Computed properties of Hf3TiC2N2 (R3m)

The starting structure is that of HfN (Fm-3m), with 1/4 of the Hf replaced by Ti and 1/2 of the N replaced by C in one ordered arrangement.

We optimised the atoms and lattice with plane-wave PBEsol in VASP, keeping the symmetry. For comparison we relaxed it with the machine-learned potential PET-OMAD-S.

Computing times, on virtual CPUs of a shared server
Method | k-points | One run
PBEsol (VASP) | 12×12×12 | 2.6 min on 2 CPUs
r2SCAN (VASP) | 12×12×12 | 2.2 min on 8 CPUs
PET-OMAD-S | n/a | under 1 s on 1 CPU
One run is the wall time to compute the 8-atom cell from scratch, at fixed geometry with those k-points, plus any analysis of its bands, orbitals and charges, which differs between methods.

The density of states is a broadened average over interpolated bands, and can be 20% or more from the value at the Fermi level itself. The formation energy's elemental references include diamond-cubic C.

Trigonal, R3m (No. 160, hexagonal axes), with a = 3.177 Å, c = 30.967 Å
C 3a (0, 0, 0.8760), 3a (0, 0, 0.3720)
N 3a (0, 0, 0.6272), 3a (0, 0, 0.1241)
Ti 3a (0, 0, 0.0006)
Hf 3a (0, 0, 0.2524), 3a (0, 0, 0.5006), 3a (0, 0, 0.7470)

Formation energy (eV/atom): PBEsol gives −1.516, PET-OMAD-S gives −1.518
Bulk modulus (GPa): PET-OMAD-S gives 243
Density of states within 0.4 eV of E_F (states/eV per atom): PBEsol gives 0.26

At 0 K, PET-OMAD-S finds no imaginary vibration in a supercell of 32 atoms.